Relaxed structures: TaW2Mo2

In TaW2Mo2, one W atom in 14 was replaced by Ti, V or Hf. All runs used one cell of 35 atoms, in which the atoms and the lattice relaxed.

TaW2Mo2 (R-3m), relaxed in r2SCAN:
{"group": "R-3m", "cell": {"a": 4.509, "c": 13.756}, "sites": [["Mo", "6c", 0, 0, 0.2984], ["Ta", "3b", 0, 0, 0.5], ["W", "6c", 0, 0, 0.0989]]}

TaW2Mo2 (R-3m), relaxed in PBEsol:
{"group": "R-3m", "cell": {"a": 4.483, "c": 13.676}, "sites": [["Mo", "6c", 0, 0, 0.2986], ["Ta", "3b", 0, 0, 0.5], ["W", "6c", 0, 0, 0.099]]}

TaW2Mo2 (R-3m), relaxed in r2SCAN+D3(BJ)-ATM:
{"group": "R-3m", "cell": {"a": 4.499, "c": 13.728}, "sites": [["Mo", "6c", 0, 0, 0.2984], ["Ta", "3b", 0, 0, 0.5], ["W", "6c", 0, 0, 0.099]]}

TaW2Mo2 (R-3m), relaxed in HSE06:
{"group": "R-3m", "cell": {"a": 4.497, "c": 13.718}, "sites": [["Mo", "6c", 0, 0, 0.2982], ["Ta", "3b", 0, 0, 0.5], ["W", "6c", 0, 0, 0.0989]]}

Ti substituting for W in TaW2Mo2 (R-3m), 1 in 14, relaxed in r2SCAN:
{"group": "R3", "cell": {"a": 11.932, "c": 13.741}, "sites": [["Mo", "3a", 0, 0, 0.2989], ["Mo", "3a", 0, 0, 0.702], ["Mo", "9b", 0.0476, 0.8105, 0.9655], ["Mo", "9b", 0.0481, 0.8098, 0.3682], ["Mo", "9b", 0.142, 0.4273, 0.7015], ["Mo", "9b", 0.1422, 0.4289, 0.2986], ["Ta", "3a", 0, 0, 0.4996], ["Ta", "9b", 0.0482, 0.8085, 0.1671], ["Ta", "9b", 0.1432, 0.4287, 0.5001], ["Ti", "3a", 0, 0, 0.0989], ["W", "3a", 0, 0, 0.9001], ["W", "9b", 0.0471, 0.8089, 0.7654], ["W", "9b", 0.0471, 0.8094, 0.5675], ["W", "9b", 0.1427, 0.4286, 0.0991], ["W", "9b", 0.1436, 0.4292, 0.9005]]}

Ti substituting for W in TaW2Mo2 (R-3m), 1 in 14, relaxed in PBEsol:
{"group": "R3", "cell": {"a": 11.858, "c": 13.667}, "sites": [["Mo", "3a", 0, 0, 0.2983], ["Mo", "3a", 0, 0, 0.701], ["Mo", "9b", 0.0467, 0.2378, 0.3678], ["Mo", "9b", 0.0479, 0.239, 0.9654], ["Mo", "9b", 0.1432, 0.7147, 0.2988], ["Mo", "9b", 0.1437, 0.7144, 0.701], ["Ta", "3a", 0, 0, 0.5003], ["Ta", "9b", 0.0478, 0.238, 0.1665], ["Ta", "9b", 0.1422, 0.7147, 0.4997], ["Ti", "3a", 0, 0, 0.9011], ["W", "3a", 0, 0, 0.0996], ["W", "9b", 0.0474, 0.2381, 0.5676], ["W", "9b", 0.0477, 0.2376, 0.7662], ["W", "9b", 0.1423, 0.7138, 0.9012], ["W", "9b", 0.1426, 0.7138, 0.0992]]}

Ti substituting for W in TaW2Mo2 (R-3m), 1 in 14, relaxed in r2SCAN+D3(BJ)-ATM:
{"group": "R3", "cell": {"a": 11.907, "c": 13.711}, "sites": [["Mo", "3a", 0, 0, 0.2989], ["Mo", "3a", 0, 0, 0.702], ["Mo", "9b", 0.0476, 0.8105, 0.9655], ["Mo", "9b", 0.0481, 0.8098, 0.3681], ["Mo", "9b", 0.142, 0.4274, 0.7015], ["Mo", "9b", 0.1422, 0.4288, 0.2986], ["Ta", "3a", 0, 0, 0.4996], ["Ta", "9b", 0.0481, 0.8086, 0.1671], ["Ta", "9b", 0.1432, 0.4287, 0.5001], ["Ti", "3a", 0, 0, 0.099], ["W", "3a", 0, 0, 0.9002], ["W", "9b", 0.0471, 0.8089, 0.7655], ["W", "9b", 0.0471, 0.8094, 0.5675], ["W", "9b", 0.1426, 0.4286, 0.0991], ["W", "9b", 0.1436, 0.4292, 0.9005]]}

Ti substituting for W in TaW2Mo2 (R-3m), 1 in 14, relaxed in HSE06:
{"group": "R3", "cell": {"a": 11.898, "c": 13.704}, "sites": [["Mo", "3a", 0, 0, 0.2988], ["Mo", "3a", 0, 0, 0.7022], ["Mo", "9b", 0.0476, 0.8106, 0.9654], ["Mo", "9b", 0.0481, 0.8098, 0.3684], ["Mo", "9b", 0.1418, 0.4272, 0.7016], ["Mo", "9b", 0.1421, 0.4289, 0.2984], ["Ta", "3a", 0, 0, 0.4996], ["Ta", "9b", 0.0482, 0.8085, 0.1672], ["Ta", "9b", 0.1432, 0.4287, 0.5001], ["Ti", "3a", 0, 0, 0.0989], ["W", "3a", 0, 0, 0.9002], ["W", "9b", 0.047, 0.8089, 0.7653], ["W", "9b", 0.0471, 0.8095, 0.5675], ["W", "9b", 0.1426, 0.4287, 0.099], ["W", "9b", 0.1437, 0.4293, 0.9005]]}

V substituting for W in TaW2Mo2 (R-3m), 1 in 14, relaxed in r2SCAN:
{"group": "R3", "cell": {"a": 11.915, "c": 13.729}, "sites": [["Mo", "3a", 0, 0, 0.298], ["Mo", "3a", 0, 0, 0.7028], ["Mo", "9b", 0.0473, 0.2381, 0.3682], ["Mo", "9b", 0.0474, 0.237, 0.9647], ["Mo", "9b", 0.1429, 0.7143, 0.2985], ["Mo", "9b", 0.1435, 0.7142, 0.7013], ["Ta", "3a", 0, 0, 0.5003], ["Ta", "9b", 0.0476, 0.2379, 0.1665], ["Ta", "9b", 0.1438, 0.7141, 0.5003], ["V", "3a", 0, 0, 0.9011], ["W", "3a", 0, 0, 0.0977], ["W", "9b", 0.0476, 0.2376, 0.766], ["W", "9b", 0.0477, 0.2383, 0.5677], ["W", "9b", 0.1426, 0.714, 0.0991], ["W", "9b", 0.1426, 0.7142, 0.901]]}

V substituting for W in TaW2Mo2 (R-3m), 1 in 14, relaxed in PBEsol:
{"group": "R3", "cell": {"a": 11.845, "c": 13.649}, "sites": [["Mo", "3a", 0, 0, 0.2975], ["Mo", "3a", 0, 0, 0.7017], ["Mo", "9b", 0.0476, 0.8101, 0.9656], ["Mo", "9b", 0.0477, 0.8096, 0.3678], ["Mo", "9b", 0.1425, 0.4286, 0.2987], ["Mo", "9b", 0.1438, 0.4298, 0.7017], ["Ta", "3a", 0, 0, 0.4997], ["Ta", "9b", 0.0474, 0.8106, 0.1663], ["Ta", "9b", 0.143, 0.4287, 0.5002], ["V", "3a", 0, 0, 0.099], ["W", "3a", 0, 0, 0.9024], ["W", "9b", 0.0473, 0.8092, 0.5675], ["W", "9b", 0.0476, 0.8093, 0.7657], ["W", "9b", 0.1428, 0.4284, 0.099], ["W", "9b", 0.1433, 0.429, 0.9006]]}

V substituting for W in TaW2Mo2 (R-3m), 1 in 14, relaxed in r2SCAN+D3(BJ)-ATM:
{"group": "R3", "cell": {"a": 11.89, "c": 13.698}, "sites": [["Mo", "3a", 0, 0, 0.2972], ["Mo", "3a", 0, 0, 0.702], ["Mo", "9b", 0.0475, 0.8101, 0.9654], ["Mo", "9b", 0.0477, 0.8096, 0.3681], ["Mo", "9b", 0.1425, 0.4286, 0.2985], ["Mo", "9b", 0.1438, 0.4297, 0.702], ["Ta", "3a", 0, 0, 0.4997], ["Ta", "9b", 0.0474, 0.8105, 0.1663], ["Ta", "9b", 0.143, 0.4287, 0.5001], ["V", "3a", 0, 0, 0.0989], ["W", "3a", 0, 0, 0.9023], ["W", "9b", 0.0473, 0.8092, 0.5676], ["W", "9b", 0.0476, 0.8093, 0.7657], ["W", "9b", 0.1428, 0.4284, 0.099], ["W", "9b", 0.1433, 0.429, 0.9007]]}

V substituting for W in TaW2Mo2 (R-3m), 1 in 14, relaxed in HSE06:
{"group": "R3", "cell": {"a": 11.875, "c": 13.7}, "sites": [["Mo", "3a", 0, 0, 0.297], ["Mo", "3a", 0, 0, 0.7021], ["Mo", "9b", 0.0475, 0.81, 0.9652], ["Mo", "9b", 0.0477, 0.8096, 0.3683], ["Mo", "9b", 0.1426, 0.4286, 0.2983], ["Mo", "9b", 0.144, 0.43, 0.7022], ["Ta", "3a", 0, 0, 0.4997], ["Ta", "9b", 0.0473, 0.8107, 0.1663], ["Ta", "9b", 0.143, 0.4287, 0.5001], ["V", "3a", 0, 0, 0.0988], ["W", "3a", 0, 0, 0.9025], ["W", "9b", 0.0473, 0.8092, 0.5677], ["W", "9b", 0.0476, 0.8093, 0.7655], ["W", "9b", 0.1428, 0.4284, 0.0989], ["W", "9b", 0.1431, 0.4289, 0.9009]]}

Hf substituting for W in TaW2Mo2 (R-3m), 1 in 14, relaxed in r2SCAN:
{"group": "R3", "cell": {"a": 11.961, "c": 13.774}, "sites": [["Hf", "3a", 0, 0, 0.099], ["Mo", "3a", 0, 0, 0.301], ["Mo", "3a", 0, 0, 0.7018], ["Mo", "9b", 0.0479, 0.8099, 0.965], ["Mo", "9b", 0.0483, 0.81, 0.3684], ["Mo", "9b", 0.14, 0.4246, 0.7009], ["Mo", "9b", 0.1422, 0.4292, 0.2987], ["Ta", "3a", 0, 0, 0.4997], ["Ta", "9b", 0.049, 0.8066, 0.168], ["Ta", "9b", 0.1433, 0.4286, 0.5], ["W", "3a", 0, 0, 0.8975], ["W", "9b", 0.0467, 0.8088, 0.7653], ["W", "9b", 0.0471, 0.8097, 0.5675], ["W", "9b", 0.1425, 0.4289, 0.0992], ["W", "9b", 0.1431, 0.4285, 0.9008]]}

Hf substituting for W in TaW2Mo2 (R-3m), 1 in 14, relaxed in PBEsol:
{"group": "R3", "cell": {"a": 11.887, "c": 13.7}, "sites": [["Hf", "3a", 0, 0, 0.9011], ["Mo", "3a", 0, 0, 0.2985], ["Mo", "3a", 0, 0, 0.6989], ["Mo", "9b", 0.0465, 0.2375, 0.3677], ["Mo", "9b", 0.0486, 0.2417, 0.966], ["Mo", "9b", 0.143, 0.7146, 0.7015], ["Mo", "9b", 0.1434, 0.715, 0.2986], ["Ta", "3a", 0, 0, 0.5002], ["Ta", "9b", 0.048, 0.2381, 0.1667], ["Ta", "9b", 0.1402, 0.7156, 0.4989], ["W", "3a", 0, 0, 0.1022], ["W", "9b", 0.047, 0.2378, 0.5675], ["W", "9b", 0.0479, 0.2383, 0.7658], ["W", "9b", 0.1422, 0.7135, 0.9013], ["W", "9b", 0.143, 0.7138, 0.0992]]}

Hf substituting for W in TaW2Mo2 (R-3m), 1 in 14, relaxed in r2SCAN+D3(BJ)-ATM:
{"group": "R3", "cell": {"a": 11.936, "c": 13.744}, "sites": [["Hf", "3a", 0, 0, 0.099], ["Mo", "3a", 0, 0, 0.301], ["Mo", "3a", 0, 0, 0.7017], ["Mo", "9b", 0.0479, 0.8099, 0.965], ["Mo", "9b", 0.0483, 0.81, 0.3683], ["Mo", "9b", 0.1401, 0.4247, 0.7009], ["Mo", "9b", 0.1422, 0.4292, 0.2987], ["Ta", "3a", 0, 0, 0.4997], ["Ta", "9b", 0.049, 0.8066, 0.1679], ["Ta", "9b", 0.1433, 0.4286, 0.5], ["W", "3a", 0, 0, 0.8976], ["W", "9b", 0.0467, 0.8088, 0.7653], ["W", "9b", 0.0471, 0.8097, 0.5675], ["W", "9b", 0.1425, 0.4289, 0.0992], ["W", "9b", 0.1431, 0.4285, 0.9008]]}

Hf substituting for W in TaW2Mo2 (R-3m), 1 in 14, relaxed in HSE06:
{"group": "R3", "cell": {"a": 11.929, "c": 13.737}, "sites": [["Hf", "3a", 0, 0, 0.9011], ["Mo", "3a", 0, 0, 0.298], ["Mo", "3a", 0, 0, 0.6989], ["Mo", "9b", 0.0462, 0.2375, 0.3681], ["Mo", "9b", 0.0488, 0.2424, 0.9657], ["Mo", "9b", 0.1433, 0.7145, 0.7018], ["Mo", "9b", 0.1433, 0.7151, 0.2981], ["Ta", "3a", 0, 0, 0.5004], ["Ta", "9b", 0.0482, 0.2381, 0.1667], ["Ta", "9b", 0.1397, 0.7158, 0.4985], ["W", "3a", 0, 0, 0.1026], ["W", "9b", 0.0468, 0.2377, 0.5675], ["W", "9b", 0.048, 0.2381, 0.7658], ["W", "9b", 0.1421, 0.7132, 0.9015], ["W", "9b", 0.1431, 0.7138, 0.0991]]}
